Relaxed structures: SrCuO2

In SrCuO2, one O atom in 16 (3-fold site) was replaced by H, As or Br. All runs used one cell of 32 atoms, in which the atoms and the lattice relaxed.

H substituting for O (3-fold site) in SrCuO2 (Cmcm), 1 in 16, relaxed in r2SCAN:
32
Lattice="0 0 7.8253 7.1831 -0.0009 -3.9127 1.7948 8.0776 -3.9127" pbc="T T T"
O 7.155 5.15 -4.891
Cu 7.161 7.165 -4.891
Sr 1.781 5.393 -2.923
Sr 5.401 5.367 -2.94
O 3.6 7.205 -2.935
O 7.173 7.19 -2.938
Cu 5.384 0.976 -2.807
O 5.389 2.851 -2.791
H 5.384 0.736 -0.978
O 1.837 0.868 -0.978
Sr 3.552 2.769 -0.978
Sr 7.225 2.775 -0.978
O 3.579 5.193 -0.978
O 7.197 5.219 -0.978
Cu 3.587 7.074 -0.978
Cu 7.179 7.122 -0.978
O 5.389 2.851 0.834
Cu 5.384 0.976 0.851
Cu 1.799 1.015 0.977
O 1.796 2.906 0.979
Sr 1.781 5.393 0.967
Sr 5.401 5.367 0.984
O 3.6 7.205 0.979
O 7.173 7.19 0.981
O 1.762 0.882 2.935
O 5.379 0.925 2.935
Sr 3.61 2.668 2.935
Sr 7.165 2.663 2.935
O 3.612 5.162 2.935
Cu 3.616 7.054 2.935
Cu 1.799 1.015 4.892
O 1.796 2.906 4.89

H substituting for O (3-fold site) in SrCuO2 (Cmcm), 1 in 16, relaxed in PBEsol:
32
Lattice="0 0 7.7923 7.1403 -0.0009 -3.8962 1.7841 8.0188 -3.8962" pbc="T T T"
O 7.112 5.109 -4.87
Cu 7.116 7.108 -4.87
Sr 5.368 5.325 -2.927
Sr 1.771 5.353 -2.911
O 7.129 7.133 -2.927
O 3.58 7.152 -2.923
Cu 5.352 0.971 -2.788
O 5.358 2.838 -2.778
H 5.352 0.743 -0.974
O 1.826 0.862 -0.974
Sr 3.532 2.749 -0.974
Sr 7.18 2.756 -0.974
O 3.557 5.143 -0.974
O 7.154 5.171 -0.974
Cu 3.566 7.016 -0.974
Cu 7.135 7.064 -0.974
Cu 5.352 0.971 0.84
O 5.358 2.838 0.83
Cu 1.788 1.015 0.972
O 1.785 2.897 0.973
Sr 5.368 5.325 0.979
Sr 1.771 5.353 0.963
O 7.129 7.133 0.979
O 3.58 7.152 0.975
O 1.75 0.877 2.922
O 5.348 0.923 2.922
Sr 3.587 2.648 2.922
Sr 7.123 2.645 2.922
O 3.593 5.111 2.922
Cu 3.599 6.995 2.922
Cu 1.788 1.015 4.872
O 1.785 2.897 4.871

As substituting for O (3-fold site) in SrCuO2 (Cmcm), 1 in 16, relaxed in r2SCAN:
32
Lattice="0 0 7.8583 7.2942 0.2651 -3.9291 2.115 8.241 -3.9291" pbc="T T T"
O 7.086 5.289 -4.911
Cu 7.187 7.218 -4.911
O 3.878 7.481 -2.995
O 7.334 7.56 -2.97
Cu 5.591 1.185 -2.945
O 5.625 3.069 -2.85
Sr 1.968 5.61 -2.922
Sr 5.565 5.586 -2.921
As 6.658 0.516 -0.982
O 1.99 0.983 -0.982
Sr 3.749 2.922 -0.982
Sr 7.581 3.243 -0.982
O 3.72 5.392 -0.982
O 7.337 5.582 -0.982
Cu 3.825 7.346 -0.982
Cu 7.28 7.455 -0.982
O 5.625 3.069 0.885
Cu 2.004 1.137 0.992
Cu 5.591 1.185 0.98
O 2.02 3.06 0.978
Sr 1.968 5.61 0.957
Sr 5.565 5.586 0.956
O 3.878 7.481 1.03
O 7.334 7.56 1.005
O 2.108 1.024 2.947
O 5.402 1.106 2.947
Sr 3.774 2.929 2.947
Sr 7.364 2.928 2.947
O 3.651 5.448 2.947
Cu 3.866 7.338 2.947
Cu 2.004 1.137 4.901
O 2.02 3.06 4.915

As substituting for O (3-fold site) in SrCuO2 (Cmcm), 1 in 16, relaxed in PBEsol:
32
Lattice="0 0 7.8166 7.2265 0.2423 -3.9083 2.0711 8.1988 -3.9083" pbc="T T T"
O 6.999 5.231 -4.885
Cu 7.099 7.156 -4.885
O 3.815 7.43 -2.977
O 7.28 7.52 -2.974
Cu 5.554 1.183 -2.918
Sr 5.502 5.546 -2.906
Sr 1.935 5.567 -2.911
O 5.565 3.057 -2.818
As 6.649 0.472 -0.977
O 1.958 0.968 -0.977
Sr 3.698 2.896 -0.977
Sr 7.474 3.217 -0.977
O 3.677 5.339 -0.977
O 7.26 5.539 -0.977
Cu 3.765 7.281 -0.977
Cu 7.202 7.406 -0.977
O 5.565 3.057 0.864
Cu 1.954 1.131 0.986
Cu 5.554 1.183 0.964
O 1.98 3.047 0.974
Sr 5.502 5.546 0.952
Sr 1.935 5.567 0.957
O 3.815 7.43 1.023
O 7.28 7.52 1.02
O 2.044 1.016 2.931
O 5.342 1.097 2.931
Sr 3.72 2.899 2.931
Sr 7.283 2.897 2.931
O 3.606 5.396 2.931
Cu 3.815 7.282 2.931
Cu 1.954 1.131 4.876
O 1.98 3.047 4.889

Br substituting for O (3-fold site) in SrCuO2 (Cmcm), 1 in 16, relaxed in r2SCAN:
32
Lattice="0 0 8.217 7.2455 -0.0175 -4.1085 1.7918 8.1278 -4.1085" pbc="T T T"
O 7.342 4.956 -5.136
Cu 7.231 6.738 -5.136
Cu 5.358 0.977 -3.271
O 5.383 2.888 -3.165
O 3.638 7.27 -3.21
Sr 5.388 5.388 -3.064
Sr 1.831 5.479 -3.099
O 7.201 7.167 -2.888
Br 5.353 0.794 -1.027
O 1.835 0.932 -1.027
Sr 7.44 2.833 -1.027
Sr 3.385 2.921 -1.027
O 7.259 5.2 -1.027
O 3.639 5.303 -1.027
Cu 7.201 7.057 -1.027
Cu 3.638 7.185 -1.027
O 7.201 7.167 0.834
Cu 1.851 1.031 1.044
Sr 5.388 5.388 1.01
Sr 1.831 5.479 1.045
O 1.834 2.945 1.069
O 5.383 2.888 1.111
Cu 5.358 0.977 1.217
O 3.638 7.27 1.156
O 5.372 0.81 3.081
O 1.838 0.925 3.081
Sr 7.21 2.616 3.081
Sr 3.628 2.763 3.081
O 3.617 5.275 3.081
Cu 3.642 7.171 3.081
Cu 1.851 1.031 5.118
O 1.834 2.945 5.094

Br substituting for O (3-fold site) in SrCuO2 (Cmcm), 1 in 16, relaxed in PBEsol:
32
Lattice="0 0 8.155 7.2013 -0.0075 -4.0775 1.7919 8.0845 -4.0775" pbc="T T T"
O 7.279 4.926 -5.097
Cu 7.184 6.707 -5.097
Cu 5.325 0.988 -3.243
O 5.356 2.89 -3.134
Sr 1.826 5.449 -3.079
O 3.625 7.236 -3.142
Sr 5.364 5.361 -3.041
O 7.164 7.137 -2.891
Br 5.34 0.801 -1.019
O 1.838 0.924 -1.019
Sr 7.4 2.828 -1.019
Sr 3.379 2.905 -1.019
O 7.217 5.165 -1.019
O 3.613 5.267 -1.019
Cu 7.16 7.019 -1.019
Cu 3.623 7.142 -1.019
O 7.164 7.137 0.852
Cu 1.851 1.037 1.034
Sr 1.826 5.449 1.04
Sr 5.364 5.361 1.002
O 1.83 2.941 1.056
O 5.356 2.89 1.095
O 3.625 7.236 1.103
Cu 5.325 0.988 1.205
O 5.334 0.812 3.058
O 1.834 0.927 3.058
Sr 7.171 2.607 3.058
Sr 3.613 2.759 3.058
O 3.594 5.238 3.058
Cu 3.631 7.125 3.058
Cu 1.851 1.037 5.082
O 1.83 2.941 5.061
